Ag4Hg2SeSI4 (Cm)

Ag4Hg2SeSI4 was built from Ag2HgSI2 (Cmc21) by replacing 50% of the S by Se in an ordered pattern.

How was it computed?
r2SCAN: meta-GGA DFT (VASP), gave the structure
G0W0@HSE06: many-body GW (VASP), at the r2SCAN geometry
PBEsol: plane-wave DFT (VASP), relaxed for itself

Computing times, on virtual CPUs of a shared Intel Xeon server
Method | k-points | One run
r2SCAN (VASP) | 4×4×4 | 3.7 min on 4 CPUs
PBEsol (VASP) | 4×4×4 | 3.2 min on 2 CPUs
mBJ (VASP) | 4×4×4 | 7.4 min on 2 CPUs
MGGAC (VASP) | 4×4×4 | 5.2 min on 2 CPUs
RS-DDH (VASP) | 2×2×2 | 1.8 min on 16 CPUs
HSE06 (VASP) | 2×2×2 | 1.8 min on 16 CPUs
G0W0@HSE06 (VASP) | 2×2×1 | 22 min on 16 CPUs
evGW@r2SCAN (VASP) | 2×2×1 | 20 min on 16 CPUs
One run is the wall time to compute the 12-atom cell from scratch, at fixed geometry with those k-points, plus any analysis of its bands, orbitals and charges, which differs between methods. One run of RS-DDH (VASP) leaves out the run for its permittivity. Semilocal runs correct the energies, forces and stresses of HSE06 (VASP) for a coarse k-mesh, and a single run's time leaves them out.

The G0W0@HSE06 gap is rough, as its basis and k-mesh aren't fully converged. Spin-orbit coupling is left out of the properties listed below, though the crystal holds Hg and I. The formation energy's elemental references include the I2 molecule and the S8 molecule.

Where are the atoms?
The crystal is monoclinic (Cm). Its primitive cell in extended XYZ format, in Å:
12
Lattice="7.0266 -3.8018 0.0031 7.0266 3.8018 -0.0031 0 -0.0059 7.2823" pbc="T T T"
Se 7.027 1.621 6.634
S 7.027 -1.61 2.987
Ag 2.387 -1.178 0.105
Ag 11.779 1.214 3.671
Ag 11.666 -1.178 0.105
Ag 2.274 1.214 3.671
I 9.258 2.245 2.96
I 4.846 -2.261 6.58
I 4.796 2.245 2.96
I 9.207 -2.261 6.58
Hg 7.027 0.141 4.628
Hg 7.027 -0.226 1.031

What is known of its stability?
At 0 K, PBEsol finds no imaginary vibration at the zone centre.

What does the calculation predict?
Property | Method and value
Band gap (eV) | r2SCAN gives 1.61, G0W0@HSE06 gives 2.79, PBEsol gives 1.02
Formation energy (eV/atom) | r2SCAN gives −0.374, PBEsol gives −0.303
Volume per atom (Å³) | r2SCAN gives 32.42, PBEsol gives 30.82
Bulk modulus (GPa) | r2SCAN gives 25, PBEsol gives 29

In r2SCAN the gap is direct; the valence edge is mainly I p and Ag d. evGW@r2SCAN tends to overestimate gaps. The self-consistent evGW@r2SCAN in the program VASP gives a band gap of 2.89 eV.